Sc2VAlN (P4/mmm)

This crystal was derived from Sc2TiAlN (P4/mmm) by replacing Ti by V.

Method
r2SCAN: meta-GGA DFT (our DFT code), gave the structure
HSE06: hybrid DFT (our DFT code), at the r2SCAN geometry
PBEsol: plane-wave DFT (our DFT code), relaxed for itself

Computing times, on virtual CPUs of a shared AMD EPYC server
Method | k-points | One run
r2SCAN (our DFT code) | 9×9×9 | 57 s on 1 CPU
PBEsol (our DFT code) | 9×9×9 | 29 s on 1 CPU
v2-sregTM (VASP) | 9×9×9 | not given
MS2 (VASP) | 9×9×9 | not given
HSE06 (our DFT code) | 7×7×7 | 95 s on 4 CPUs
PBEsol+DMFT (w2dynamics) | 14×12×12 | not given
One run is the wall time to compute the 5-atom cell from scratch, at fixed geometry with those k-points, plus any analysis of its bands, orbitals and charges, which differs between methods. DMFT's k-points and times are for primitive cells, which can have fewer atoms, and one run covers its bands and all the iterations of its loop.

r2SCAN tends to overstate a metal's moments. The plasma energy is the unscreened one, from the bands' slopes on the Fermi surface, which was sampled on a fine grid of its own, and not on the k-mesh. It is not the plasmon's energy, which is shifted by transitions between bands. Among metals that have been measured, Drude fits to optical data mostly come within 10% of such values for simple and noble metals. They are up to about 40% lower for transition metals and their compounds, and lower still for strongly correlated ones. The mean over directions is a root mean square. HSE06 tends to make a metal's bands too wide and its moments too large, so a GGA is often nearer to measurement. Bulk Sc2VAlN was computed with parallel spins. At its relaxed geometry under PBEsol, the lower of two antiparallel starts ends within 15 meV per magnetic atom, so the true order is left open. That test may not hold for r2SCAN, which finds much larger moments.

Structure
The crystal is tetragonal (P4/mmm). Its primitive cell in POSCAR format:
Sc2VAlN
1.0
4.4438 0 0
0 4.4438 0
0 0 3.9369
N Al Sc V
1 1 2 1
Direct
0 0 0.5
0.5 0.5 0
0 0.5 0.5
0.5 0 0.5
0 0 0

Properties
Formation energy (eV/atom): r2SCAN gives −1.025, PBEsol gives −0.962
Spin moment per atom (μB): r2SCAN gives 0.36, HSE06 gives 0.44, PBEsol gives 0.17
Volume per atom (Å³): r2SCAN gives 15.55, PBEsol gives 15.04
Drude plasma energy (mean over directions), in eV: r2SCAN gives 3.27, PBEsol gives 2.92

It has no band gap in r2SCAN, and the states at the Fermi level are mainly Sc d and V d. It has none in HSE06 either. Dynamical mean-field theory (PBEsol+DMFT in w2dynamics; U = 5.8 eV and J = 0.64 eV on V d; a static U of 6 eV on N p) describes the paramagnet at 600 K. Such results depend on U and J, and some true Mott insulators stay metals. The paramagnet is a metal whose quasiparticles are damped, so its mass enhancement is rough. It has a mass enhancement of 2.1 and unscreened d moments of up to 1.0 μB.

Stability
At 0 K, PBEsol finds no imaginary vibration at the zone centre.